Computed properties of Ti4CuAl5 (P-6m2)

This crystal was derived from Ag4CuAl5 (P-6m2; itself made from AgAl by substitution) by replacing Ag by Ti.

Structure relaxed by r2SCAN in our DFT code. Relaxed separately: the hybrid HSE06 (our DFT code).

Computing times, on virtual CPUs of a shared AMD EPYC server
Method | k-points | One run
r2SCAN (our DFT code) | 13×13×2 | 67 s on 1 CPU
MS-PBEl (VASP) | 13×13×2 | not given
r2SCAN+SOC (our DFT code) | 13×13×2 | 2.2 min on 4 CPUs
HSE06 (our DFT code) | 12×12×2 | 55 s on 6 CPUs
One run is the wall time to compute the 10-atom cell from scratch, at fixed geometry with those k-points, plus any analysis of its bands, orbitals and charges, which differs between methods.

The resistivity is only the part that phonons cause in a perfect, ordered crystal, by the Boltzmann equation with harmonic phonons and no thermal expansion. In tests, half of 74 compounds measured 1.1 to 2 times r2SCAN's value, or 1.2 to 2.1 times PBEsol's, in part from their defects. A quarter measured more, carbides often several times as much, and a few about a third less than was computed. With a mean free path under about 3 nm a real metal's resistivity begins to saturate. That is left out, and may be why PBEsol puts titanium's and vanadium's about 25% high. Vanadium's is 60% high in r2SCAN, which makes its coupling too strong. The mean over directions is the inverse of the mean conductivity, and is near a polycrystal's value. HSE06 tends to make a metal's bands too wide and its moments too large, so a GGA is often nearer to measurement.

Property | Method and value
Formation energy (eV/atom) | r2SCAN gives −0.268, HSE06 gives −0.265
Volume per atom (Å³) | r2SCAN gives 15.85, HSE06 gives 15.93
Resistivity from phonons at 300 K (mean over directions), in μΩ cm | r2SCAN gives 44.0

It has no band gap in r2SCAN, and the states at the Fermi level are mainly Ti d. It has none in HSE06 either.

At 0 K, r2SCAN finds no imaginary vibration in a supercell of 500 atoms.

The crystal is hexagonal, P-6m2 (No. 187), with a = 2.851 Å, c = 22.515 Å. Its sites are Al 2g (0, 0, 0.2933), 2g (0, 0, 0.0881), 1b (0, 0, 1/2); Cu 1e (2/3, 1/3, 0); Ti 2i (2/3, 1/3, 0.3966), 2i (2/3, 1/3, 0.1902).